Relaxed structures: NaScCl4

In NaScCl4, one Cl atom in 16 (next to 1 Sc) was replaced by Se or Br. All runs used one cell of 24 atoms, in which the atoms and the lattice relaxed.

NaScCl4 (Pbcn), relaxed in PBE (GPAW):
{"group": "Pbcn", "cell": {"a": 6.34, "b": 15.634, "c": 6.411}, "sites": [["Cl", "8d", 0.2212, 0.0494, 0.5721], ["Cl", "8d", 0.2312, 0.1775, 0.106], ["Na", "4c", 0, 0.3208, 0.25], ["Sc", "4c", 0, 0.0706, 0.25]]}

Se substituting for Cl (next to 1 Sc) in NaScCl4 (Pbcn), 1 in 16, spin-polarized, relaxed in PBE (GPAW):
24
Lattice="-6.3363 0.0004 -0.0587 -0.0589 -0.014 -6.4517 0.001 -15.7069 -0.0342" pbc="T T T"
Cl -4.988 -14.94 -6.072
Cl -4.603 -7.087 -6.044
Cl -4.687 -10.662 -5.824
Cl -4.942 -2.786 -5.784
Na -3.204 -12.9 -4.894
Sc -3.22 -9.002 -4.893
Na -0.18 -5.023 -4.936
Sc -0.051 -1.09 -4.806
Cl -1.737 -10.65 -3.957
Cl -1.575 -2.745 -3.939
Cl -1.85 -7.072 -3.792
Cl -1.423 -14.911 -3.693
Cl -4.563 -8.704 -2.792
Cl -4.977 -0.777 -2.806
Cl -4.867 -12.93 -2.608
Se -4.763 -4.996 -2.612
Sc -6.336 -14.602 -1.691
Na -6.343 -10.696 -1.701
Sc -3.148 -6.814 -1.658
Na -3.108 -2.775 -1.531
Cl -1.556 -5.131 -0.86
Cl -1.463 -12.922 -0.712
Cl -1.742 -8.683 -0.5
Cl -1.401 -0.749 -0.429

Br substituting for Cl (next to 1 Sc) in NaScCl4 (Pbcn), 1 in 16, relaxed in PBE (GPAW):
24
Lattice="-6.3877 0.0042 -0.0373 -0.0374 0.0052 -6.4283 0.0103 -15.6841 0.0128" pbc="T T T"
Cl -5.005 -14.883 -5.992
Cl -4.625 -7.113 -5.96
Cl -4.659 -10.643 -5.756
Cl -4.947 -2.743 -5.789
Na -0.081 -5.021 -4.954
Sc -6.408 -1.077 -4.854
Na -3.195 -12.877 -4.821
Sc -3.2 -8.971 -4.82
Cl -1.72 -10.631 -3.899
Cl -1.497 -2.758 -3.918
Cl -1.405 -14.892 -3.651
Cl -1.812 -7.082 -3.683
Cl -4.999 -0.756 -2.791
Cl -4.591 -8.661 -2.743
Br -4.805 -5.019 -2.55
Cl -4.907 -12.892 -2.55
Sc -6.375 -14.563 -1.629
Na -6.38 -10.657 -1.621
Sc -3.199 -6.782 -1.605
Na -3.155 -2.743 -1.607
Cl -1.457 -12.894 -0.672
Cl -1.78 -5.06 -0.693
Cl -1.762 -8.622 -0.462
Cl -1.399 -0.75 -0.451
